Sc2Rh4ZnPb (R-3m)

This crystal was modelled from Sc2Rh4ZnSn (R-3m) by replacing Sn by Pb.

Method
Our DFT code relaxed the cell in r2SCAN, with our DFT code's soft PAW datasets, plane waves to 500 eV, Gaussian smearing of 0.1 eV. A copy was also relaxed with the hybrid HSE06 (our DFT code), PBEsol (our DFT code) and the machine-learned potential PET-OMat-S.

Computing times, on virtual CPUs of a shared AMD EPYC server
Method | k-points | One run
r2SCAN (our DFT code) | 10×10×10 | 97 s on 1 CPU
PBEsol (our DFT code) | 10×10×10 | 57 s on 1 CPU
MS-B86bl (VASP) | 10×10×10 | not given
r2SCAN+rVV10 (our DFT code) | 10×10×10 | 74 s on 1 CPU
HSE06 (our DFT code) | 8×8×8 | 47 s on 12 CPUs
HSEsol (our DFT code) | 8×8×8 | 50 s on 8 CPUs
PET-OMat-S | n/a | under 1 s on 1 CPU
One run is the wall time to compute the 8-atom cell from scratch, at fixed geometry with those k-points, plus any analysis of its bands, orbitals and charges, which differs between methods.

HSE06 tends to make a metal's bands too wide and its moments too large, so a GGA is often nearer to measurement. The density of states is a broadened average over interpolated bands, and can be 20% or more from the value at the Fermi level itself.

Structure
{"space_group": "R-3m (No. 166, hexagonal axes)", "abc_angstrom": [4.473, 4.473, 22.036], "angles": [90, 90, 120], "sites": [["Sc", "6c", 0, 0, 0.2539], ["Zn", "3a", 0, 0, 0], ["Rh", "6c", 0, 0, 0.1214], ["Rh", "6c", 0, 0, 0.3722], ["Pb", "3b", 0, 0, 0.5]]}

Properties
Property | r2SCAN | HSE06 | PBEsol | PET-OMat-S
Formation energy (eV/atom) | −0.784 | −0.964 | −0.708 | −0.685
Volume per atom (Å³) | 15.91 | 15.84 | 15.62 | 16.35
Bulk modulus (GPa) | 164 | n/a | 169 | 144
Density of states at E_F (states/eV per atom) | 0.21 | 0.13 | 0.23 | n/a
Shear modulus (GPa) | 73 | n/a | 73 | 60
Debye temperature from elasticity (K) | 356 | n/a | 354 | 325
Highest phonon at Γ (cm⁻¹) | n/a | n/a | 251 | 235

It has no band gap in r2SCAN. It has none in HSE06 or HSEsol either.

Stability
At 0 K, PBEsol finds no imaginary vibration at the zone centre.